Relaxed structures: Ca2MnWO6

In Ca2MnWO6, one W atom in 4 was replaced by Nb or Mo. All runs used one cell of 40 atoms, in which the atoms and the lattice relaxed.

Ca2MnWO6 (P21/c), spin-polarized, not the ground state, relaxed in r2SCAN:
{"group": "P2_1/c", "cell": {"a": 5.434, "b": 5.653, "c": 9.461, "beta": 124.75}, "sites": [["Ca", "4e", 0.2326, 0.057, 0.7471], ["Mn", "2a", 0, 0, 0], ["O", "4e", 0.1655, 0.1875, 0.4526], ["O", "4e", 0.261, 0.7175, 0.4431], ["O", "4e", 0.3637, 0.0366, 0.2636], ["W", "2d", 0.5, 0, 0.5]]}

Ca2MnWO6 (P21/c), spin-polarized, not the ground state, relaxed in r2SCAN+rVV10:
{"group": "P2_1/c", "cell": {"a": 5.414, "b": 5.637, "c": 9.424, "beta": 124.73}, "sites": [["Ca", "4e", 0.2326, 0.0574, 0.7472], ["Mn", "2a", 0, 0, 0], ["O", "4e", 0.1641, 0.1875, 0.4523], ["O", "4e", 0.2613, 0.7165, 0.4433], ["O", "4e", 0.3634, 0.0363, 0.2629], ["W", "2d", 0.5, 0, 0.5]]}

Ca2MnWO6 (P21/c), spin-polarized, not the ground state, relaxed in HSE06:
{"group": "P2_1/c", "cell": {"a": 5.447, "b": 5.66, "c": 9.494, "beta": 124.75}, "sites": [["Ca", "4e", 0.2324, 0.0558, 0.7467], ["Mn", "2a", 0, 0, 0], ["O", "4e", 0.1684, 0.1864, 0.453], ["O", "4e", 0.2613, 0.7202, 0.442], ["O", "4e", 0.3663, 0.0379, 0.266], ["W", "2d", 0.5, 0, 0.5]]}

Ca2MnWO6 (P21/c), spin-polarized, not the ground state, relaxed in PBE0-1/3:
{"group": "P2_1/c", "cell": {"a": 5.437, "b": 5.647, "c": 9.475, "beta": 124.76}, "sites": [["Ca", "4e", 0.2324, 0.0556, 0.7467], ["Mn", "2a", 0, 0, 0], ["O", "4e", 0.169, 0.1861, 0.4531], ["O", "4e", 0.2616, 0.7207, 0.442], ["O", "4e", 0.3666, 0.038, 0.2665], ["W", "2d", 0.5, 0, 0.5]]}

Nb substituting for W in Ca2MnWO6 (P21/c), 1 in 4, spin-polarized, not the ground state, relaxed in r2SCAN:
{"group": "P-1", "cell": {"a": 7.778, "b": 7.901, "c": 9.425, "alpha": 113.74, "beta": 113.21, "gamma": 92.16}, "sites": [["Ca", "2i", 0.0909, 0.1435, 0.7528], ["Ca", "2i", 0.106, 0.6607, 0.7527], ["Ca", "2i", 0.3973, 0.8414, 0.244], ["Ca", "2i", 0.4128, 0.3525, 0.2526], ["Mn", "1a", 0, 0, 0], ["Mn", "1e", 0.5, 0.5, 0], ["Mn", "2i", 0.2484, 0.7502, 0.4972], ["Nb", "1d", 0.5, 0, 0], ["O", "2i", 0.014, 0.8254, 0.5501], ["O", "2i", 0.0495, 0.5895, 0.2386], ["O", "2i", 0.0736, 0.7582, 0.0465], ["O", "2i", 0.1576, 0.1887, 0.2536], ["O", "2i", 0.2218, 0.5037, 0.5471], ["O", "2i", 0.2256, 0.0221, 0.9535], ["O", "2i", 0.2619, 0.4777, 0.0581], ["O", "2i", 0.2709, 0.989, 0.4397], ["O", "2i", 0.3339, 0.3001, 0.7342], ["O", "2i", 0.4291, 0.7332, 0.9539], ["O", "2i", 0.436, 0.9079, 0.7532], ["O", "2i", 0.4898, 0.676, 0.4549], ["W", "1c", 0, 0.5, 0], ["W", "2i", 0.2487, 0.2479, 0.4987]]}

Nb substituting for W in Ca2MnWO6 (P21/c), 1 in 4, spin-polarized, not the ground state, relaxed in PBEsol:
{"group": "P-1", "cell": {"a": 7.751, "b": 7.839, "c": 9.355, "alpha": 113.67, "beta": 113.34, "gamma": 92.23}, "sites": [["Ca", "2i", 0.091, 0.1442, 0.752], ["Ca", "2i", 0.1068, 0.6616, 0.7539], ["Ca", "2i", 0.3981, 0.8407, 0.2453], ["Ca", "2i", 0.4135, 0.3528, 0.2518], ["Mn", "1a", 0, 0, 0], ["Mn", "1e", 0.5, 0.5, 0], ["Mn", "2i", 0.2489, 0.7503, 0.4976], ["Nb", "1d", 0.5, 0, 0], ["O", "2i", 0.015, 0.8248, 0.5487], ["O", "2i", 0.053, 0.5905, 0.2421], ["O", "2i", 0.0753, 0.7605, 0.0475], ["O", "2i", 0.1592, 0.1922, 0.2552], ["O", "2i", 0.2238, 0.5085, 0.5503], ["O", "2i", 0.2267, 0.0215, 0.9516], ["O", "2i", 0.2626, 0.4758, 0.0562], ["O", "2i", 0.2715, 0.9877, 0.4415], ["O", "2i", 0.3365, 0.3037, 0.7392], ["O", "2i", 0.4293, 0.7307, 0.9544], ["O", "2i", 0.4354, 0.906, 0.7503], ["O", "2i", 0.4861, 0.6757, 0.4519], ["W", "1c", 0, 0.5, 0], ["W", "2i", 0.2491, 0.2492, 0.4989]]}

Nb substituting for W in Ca2MnWO6 (P21/c), 1 in 4, spin-polarized, not the ground state, relaxed in r2SCAN+rVV10:
{"group": "P-1", "cell": {"a": 7.757, "b": 7.873, "c": 9.39, "alpha": 113.71, "beta": 113.22, "gamma": 92.19}, "sites": [["Ca", "2i", 0.0909, 0.1437, 0.7528], ["Ca", "2i", 0.1061, 0.661, 0.7528], ["Ca", "2i", 0.3976, 0.8411, 0.2444], ["Ca", "2i", 0.4132, 0.3524, 0.2525], ["Mn", "1a", 0, 0, 0], ["Mn", "1e", 0.5, 0.5, 0], ["Mn", "2i", 0.2483, 0.75, 0.497], ["Nb", "1d", 0.5, 0, 0], ["O", "2i", 0.0145, 0.8257, 0.55], ["O", "2i", 0.0497, 0.5895, 0.2392], ["O", "2i", 0.0742, 0.7589, 0.0467], ["O", "2i", 0.158, 0.1891, 0.2536], ["O", "2i", 0.2217, 0.5046, 0.5474], ["O", "2i", 0.2257, 0.0225, 0.9534], ["O", "2i", 0.2622, 0.4773, 0.0582], ["O", "2i", 0.2714, 0.9887, 0.4401], ["O", "2i", 0.334, 0.3008, 0.7353], ["O", "2i", 0.4286, 0.7325, 0.9537], ["O", "2i", 0.4358, 0.9079, 0.7525], ["O", "2i", 0.4889, 0.6755, 0.4541], ["W", "1c", 0, 0.5, 0], ["W", "2i", 0.2488, 0.2482, 0.4989]]}

Nb substituting for W in Ca2MnWO6 (P21/c), 1 in 4, spin-polarized, not the ground state, relaxed in HSE06:
{"group": "P-1", "cell": {"a": 7.77, "b": 7.946, "c": 9.455, "alpha": 113.98, "beta": 113.03, "gamma": 92.18}, "sites": [["Ca", "2i", 0.0906, 0.1427, 0.756], ["Ca", "2i", 0.105, 0.6609, 0.7514], ["Ca", "2i", 0.3956, 0.843, 0.2404], ["Ca", "2i", 0.4113, 0.3515, 0.2538], ["Mn", "1a", 0, 0, 0], ["Mn", "1e", 0.5, 0.5, 0], ["Mn", "2i", 0.2473, 0.7491, 0.4954], ["Nb", "1d", 0.5, 0, 0], ["O", "2i", 0.0141, 0.8278, 0.5549], ["O", "2i", 0.0418, 0.5878, 0.2341], ["O", "2i", 0.0716, 0.756, 0.0468], ["O", "2i", 0.152, 0.1811, 0.2451], ["O", "2i", 0.2177, 0.4963, 0.5411], ["O", "2i", 0.2234, 0.0216, 0.9562], ["O", "2i", 0.2627, 0.4822, 0.0633], ["O", "2i", 0.2689, 0.9892, 0.4349], ["O", "2i", 0.3306, 0.2946, 0.7282], ["O", "2i", 0.4304, 0.7367, 0.9538], ["O", "2i", 0.4363, 0.9099, 0.7571], ["O", "2i", 0.4967, 0.6766, 0.4612], ["W", "1c", 0, 0.5, 0], ["W", "2i", 0.2475, 0.2453, 0.4984]]}

Nb substituting for W in Ca2MnWO6 (P21/c), 1 in 4, spin-polarized, not the ground state, relaxed in PBE0-1/3:
{"group": "P-1", "cell": {"a": 7.756, "b": 7.922, "c": 9.436, "alpha": 113.96, "beta": 113.06, "gamma": 92.14}, "sites": [["Ca", "2i", 0.0914, 0.1425, 0.7561], ["Ca", "2i", 0.1053, 0.6608, 0.751], ["Ca", "2i", 0.3952, 0.8433, 0.2403], ["Ca", "2i", 0.4111, 0.3514, 0.2542], ["Mn", "1a", 0, 0, 0], ["Mn", "1e", 0.5, 0.5, 0], ["Mn", "2i", 0.247, 0.7489, 0.4951], ["Nb", "1d", 0.5, 0, 0], ["O", "2i", 0.0135, 0.8278, 0.5547], ["O", "2i", 0.0408, 0.5874, 0.2333], ["O", "2i", 0.0709, 0.7559, 0.0467], ["O", "2i", 0.1514, 0.1802, 0.2447], ["O", "2i", 0.2171, 0.4957, 0.5403], ["O", "2i", 0.2238, 0.0214, 0.9565], ["O", "2i", 0.2625, 0.4829, 0.064], ["O", "2i", 0.2691, 0.9893, 0.435], ["O", "2i", 0.3307, 0.2945, 0.7276], ["O", "2i", 0.4306, 0.7366, 0.9538], ["O", "2i", 0.436, 0.9102, 0.7576], ["O", "2i", 0.4976, 0.6767, 0.4621], ["W", "1c", 0, 0.5, 0], ["W", "2i", 0.2474, 0.245, 0.4981]]}

Mo substituting for W in Ca2MnWO6 (P21/c), 1 in 4, spin-polarized, not the ground state, relaxed in r2SCAN:
{"group": "P-1", "cell": {"a": 7.831, "b": 7.833, "c": 9.45, "alpha": 113.26, "beta": 113.3, "gamma": 92.27}, "sites": [["Ca", "2i", 0.1446, 0.0885, 0.7475], ["Ca", "2i", 0.1612, 0.6047, 0.7533], ["Ca", "2i", 0.3363, 0.8935, 0.246], ["Ca", "2i", 0.3537, 0.4122, 0.2512], ["Mn", "1a", 0, 0, 0], ["Mn", "1e", 0.5, 0.5, 0], ["Mn", "2i", 0.25, 0.7504, 0.4997], ["Mo", "1c", 0, 0.5, 0], ["O", "2i", 0.0107, 0.7279, 0.5565], ["O", "2i", 0.0221, 0.2381, 0.9444], ["O", "2i", 0.0873, 0.5517, 0.2375], ["O", "2i", 0.1765, 0.989, 0.4526], ["O", "2i", 0.1999, 0.1638, 0.2634], ["O", "2i", 0.2386, 0.9264, 0.9524], ["O", "2i", 0.2619, 0.5728, 0.0469], ["O", "2i", 0.3006, 0.3368, 0.737], ["O", "2i", 0.3239, 0.5115, 0.5478], ["O", "2i", 0.4136, 0.9496, 0.7633], ["O", "2i", 0.478, 0.2608, 0.0562], ["O", "2i", 0.4889, 0.7717, 0.4429], ["W", "1d", 0.5, 0, 0], ["W", "2i", 0.2504, 0.2506, 0.5001]]}

Mo substituting for W in Ca2MnWO6 (P21/c), 1 in 4, spin-polarized, not the ground state, relaxed in PBEsol:
{"group": "P-1", "cell": {"a": 7.777, "b": 7.781, "c": 9.368, "alpha": 113.36, "beta": 113.28, "gamma": 92.32}, "sites": [["Ca", "2i", 0.0891, 0.1447, 0.7486], ["Ca", "2i", 0.1073, 0.6646, 0.755], ["Ca", "2i", 0.3957, 0.8388, 0.2462], ["Ca", "2i", 0.4124, 0.3528, 0.25], ["Mn", "1a", 0, 0, 0], ["Mn", "1e", 0.5, 0.5, 0], ["Mn", "2i", 0.2493, 0.75, 0.5005], ["Mo", "1d", 0.5, 0, 0], ["O", "2i", 0.0134, 0.8239, 0.5477], ["O", "2i", 0.053, 0.588, 0.2403], ["O", "2i", 0.0737, 0.7637, 0.0479], ["O", "2i", 0.1626, 0.1983, 0.2604], ["O", "2i", 0.2278, 0.5132, 0.5566], ["O", "2i", 0.2344, 0.0221, 0.9461], ["O", "2i", 0.2629, 0.4779, 0.0553], ["O", "2i", 0.2724, 0.9873, 0.4437], ["O", "2i", 0.338, 0.303, 0.74], ["O", "2i", 0.4279, 0.7345, 0.9532], ["O", "2i", 0.4445, 0.9108, 0.7584], ["O", "2i", 0.4857, 0.6755, 0.4514], ["W", "1c", 0, 0.5, 0], ["W", "2i", 0.2507, 0.2505, 0.5]]}

Mo substituting for W in Ca2MnWO6 (P21/c), 1 in 4, spin-polarized, not the ground state, relaxed in r2SCAN+rVV10:
{"group": "P-1", "cell": {"a": 7.806, "b": 7.808, "c": 9.412, "alpha": 113.24, "beta": 113.28, "gamma": 92.31}, "sites": [["Ca", "2i", 0.1449, 0.0884, 0.7476], ["Ca", "2i", 0.1614, 0.6044, 0.7532], ["Ca", "2i", 0.3361, 0.8937, 0.2461], ["Ca", "2i", 0.3534, 0.4124, 0.251], ["Mn", "1a", 0, 0, 0], ["Mn", "1e", 0.5, 0.5, 0], ["Mn", "2i", 0.25, 0.7504, 0.4996], ["Mo", "1c", 0, 0.5, 0], ["O", "2i", 0.0111, 0.7272, 0.5563], ["O", "2i", 0.0228, 0.2377, 0.9447], ["O", "2i", 0.0875, 0.5522, 0.2383], ["O", "2i", 0.1758, 0.9885, 0.4525], ["O", "2i", 0.1996, 0.1637, 0.2627], ["O", "2i", 0.238, 0.9258, 0.9523], ["O", "2i", 0.2626, 0.5735, 0.0471], ["O", "2i", 0.301, 0.3369, 0.7377], ["O", "2i", 0.3247, 0.5122, 0.5481], ["O", "2i", 0.4135, 0.9492, 0.7625], ["O", "2i", 0.4774, 0.2611, 0.0559], ["O", "2i", 0.4885, 0.7724, 0.4432], ["W", "1d", 0.5, 0, 0], ["W", "2i", 0.2504, 0.2506, 0.5001]]}

Mo substituting for W in Ca2MnWO6 (P21/c), 1 in 4, spin-polarized, not the ground state, relaxed in HSE06:
{"group": "P-1", "cell": {"a": 7.848, "b": 7.848, "c": 9.486, "alpha": 113.32, "beta": 113.25, "gamma": 92.21}, "sites": [["Ca", "2i", 0.0889, 0.144, 0.7471], ["Ca", "2i", 0.1073, 0.6634, 0.7543], ["Ca", "2i", 0.3947, 0.8393, 0.2462], ["Ca", "2i", 0.412, 0.3546, 0.2521], ["Mn", "1a", 0, 0, 0], ["Mn", "1e", 0.5, 0.5, 0], ["Mn", "2i", 0.2494, 0.7495, 0.4995], ["Mo", "1d", 0.5, 0, 0], ["O", "2i", 0.0091, 0.8227, 0.5474], ["O", "2i", 0.0474, 0.5853, 0.2339], ["O", "2i", 0.0727, 0.7595, 0.0474], ["O", "2i", 0.1644, 0.2019, 0.2658], ["O", "2i", 0.2298, 0.5096, 0.5586], ["O", "2i", 0.2415, 0.0208, 0.9435], ["O", "2i", 0.2594, 0.4795, 0.0579], ["O", "2i", 0.2709, 0.9907, 0.4422], ["O", "2i", 0.336, 0.2982, 0.7343], ["O", "2i", 0.4283, 0.7419, 0.954], ["O", "2i", 0.4504, 0.9138, 0.7663], ["O", "2i", 0.4907, 0.6771, 0.453], ["W", "1c", 0, 0.5, 0], ["W", "2i", 0.2504, 0.2502, 0.5]]}

Mo substituting for W in Ca2MnWO6 (P21/c), 1 in 4, spin-polarized, not the ground state, relaxed in PBE0-1/3:
{"group": "P-1", "cell": {"a": 7.832, "b": 7.832, "c": 9.467, "alpha": 113.33, "beta": 113.26, "gamma": 92.18}, "sites": [["Ca", "2i", 0.0892, 0.1439, 0.7472], ["Ca", "2i", 0.1074, 0.6633, 0.7542], ["Ca", "2i", 0.3946, 0.8395, 0.2462], ["Ca", "2i", 0.4119, 0.3547, 0.2521], ["Mn", "1a", 0, 0, 0], ["Mn", "1e", 0.5, 0.5, 0], ["Mn", "2i", 0.2494, 0.7495, 0.4994], ["Mo", "1d", 0.5, 0, 0], ["O", "2i", 0.0087, 0.8226, 0.5473], ["O", "2i", 0.047, 0.5852, 0.2334], ["O", "2i", 0.0725, 0.7591, 0.0474], ["O", "2i", 0.1645, 0.2021, 0.2662], ["O", "2i", 0.2299, 0.5092, 0.5585], ["O", "2i", 0.2423, 0.0208, 0.9436], ["O", "2i", 0.2591, 0.4797, 0.058], ["O", "2i", 0.2708, 0.9911, 0.4423], ["O", "2i", 0.3358, 0.298, 0.7338], ["O", "2i", 0.4285, 0.7426, 0.9542], ["O", "2i", 0.4505, 0.914, 0.7669], ["O", "2i", 0.4912, 0.6773, 0.4532], ["W", "1c", 0, 0.5, 0], ["W", "2i", 0.2504, 0.2502, 0.5]]}
